Mg5HfAu6 (C2/m)

The starting structure is a calculated one from the Alexandria database (agm006105970).

Structure relaxed by r2SCAN in our DFT code. Also run on that structure: the hybrid HISS (our DFT code). Relaxed separately: PBEsol (our DFT code) and the machine-learned potential MACE-MPA-0.

Computing times, on virtual CPUs of a shared AMD EPYC server
Method | k-points | One run
r2SCAN (our DFT code) | 5×5×7 | 1.9 min on 1 CPU
r2SCAN (VASP) | 5×5×7 | not given
PBEsol (our DFT code) | 5×5×7 | 82 s on 1 CPU
r2SCAN+SOC (our DFT code) | 5×5×7 | 62 s on 6 CPUs
HSE06 (our DFT code) | 5×5×7 | 64 s on 8 CPUs
HISS (our DFT code) | 5×5×7 | 58 s on 8 CPUs
MACE-MPA-0 | n/a | under 1 s on 1 CPU
One run is the wall time to compute the 12-atom cell from scratch, at fixed geometry with those k-points, plus any analysis of its bands, orbitals and charges, which differs between methods.

The relaxed crystal lies within 0.1 Å of the higher symmetry Immm. In a test of crystals so near a higher symmetry, about one in twenty had stopped over 1 meV per atom short of its minimum. HISS tends to make a metal's bands too wide and its moments too large, so a GGA is often nearer to measurement. HISS is a doubly range-separated hybrid on PBE, with exact exchange only at middle range. The density of states is a broadened average over interpolated bands, and can be 20% or more from the value at the Fermi level itself.

The crystal is monoclinic (C2/m). Its primitive cell in POSCAR format:
Mg5HfAu6
1.0
7.3765 -3.3007 -0.0384
7.3765 3.3007 -0.0384
-1.4426 0 4.4403
Mg Hf Au
5 1 6
Direct
0 0 0
0.1665 0.1665 0.6663
0.8335 0.8335 0.3337
0.3301 0.3301 0.3305
0.6699 0.6699 0.6695
0.5 0.5 0
0.7414 0.2586 0.5
0.2586 0.7414 0.5
0.9139 0.4146 0.1642
0.0861 0.5854 0.8358
0.5854 0.0861 0.8358
0.4146 0.9139 0.1642

Property | r2SCAN | PBEsol | MACE-MPA-0 | HISS
Formation energy (eV/atom) | −0.586 | −0.577 | −0.580 | n/a
Volume per atom (Å³) | 17.99 | 17.74 | 18.44 | n/a
Bulk modulus (GPa) | n/a | 97 | 77 | n/a
Density of states within 0.4 eV of E_F (states/eV per atom) | 0.35 | 0.37 | n/a | 0.29
Shear modulus (GPa) | n/a | 36 | 30 | n/a
Debye temperature from elasticity (K) | n/a | 227 | 208 | n/a
Highest phonon at Γ (cm⁻¹) | n/a | 260 | 237 | n/a

It has no band gap in r2SCAN. It has none in HSE06 or HISS either.

At 0 K, PBEsol finds no imaginary vibration at the zone centre.